Relaxed structures: CsLiCrO4

Biaxial strain was applied to CsLiCrO4 in the (111) plane. Positive strain is tensile. Indices refer to the conventional cell of the ordered crystal (F-43m). The atoms and the rest of the lattice relaxed, so that the only stress is the imposed one.

CsLiCrO4 (F-43m), -3% biaxial strain in the (111) plane, relaxed in PBE:
{"group": "R3m", "cell": {"a": 5.644, "c": 14.587}, "sites": [["Cr", "3a", 0, 0, 0.2522], ["Cs", "3a", 0, 0, 0.7442], ["Li", "3a", 0, 0, 0.4963], ["O", "3a", 0, 0, 0.366], ["O", "9b", 0.0172, 0.5086, 0.8804]]}

CsLiCrO4 (F-43m), -1.5% biaxial strain in the (111) plane, relaxed in PBE:
{"group": "R3m", "cell": {"a": 5.731, "c": 14.413}, "sites": [["Cr", "3a", 0, 0, 0.7489], ["Cs", "3a", 0, 0, 0.253], ["Li", "3a", 0, 0, 0.5017], ["O", "3a", 0, 0, 0.634], ["O", "9b", 0.177, 0.3541, 0.4541]]}

CsLiCrO4 (F-43m), +1.5% biaxial strain in the (111) plane, relaxed in PBE:
{"group": "R3m", "cell": {"a": 5.905, "c": 14.103}, "sites": [["Cr", "3a", 0, 0, 0.2489], ["Cs", "3a", 0, 0, 0.7534], ["Li", "3a", 0, 0, 0.5014], ["O", "3a", 0, 0, 0.3658], ["O", "9b", 0.0276, 0.5138, 0.8768]]}

CsLiCrO4 (F-43m), +3% biaxial strain in the (111) plane, relaxed in PBE:
{"group": "R3m", "cell": {"a": 5.993, "c": 13.971}, "sites": [["Cr", "3a", 0, 0, 0.2477], ["Cs", "3a", 0, 0, 0.7573], ["Li", "3a", 0, 0, 0.5024], ["O", "3a", 0, 0, 0.3656], ["O", "9b", 0.0309, 0.5155, 0.8757]]}

CsLiCrO4 (F-43m), +3% biaxial strain in the (111) plane, other dimensions held, relaxed in PBE:
{"group": "R3m", "cell": {"a": 5.993, "c": 14.251}, "sites": [["Cr", "3a", 0, 0, 0.2486], ["Cs", "3a", 0, 0, 0.7549], ["Li", "3a", 0, 0, 0.5011], ["O", "3a", 0, 0, 0.3646], ["O", "9b", 0.0312, 0.5156, 0.8769]]}
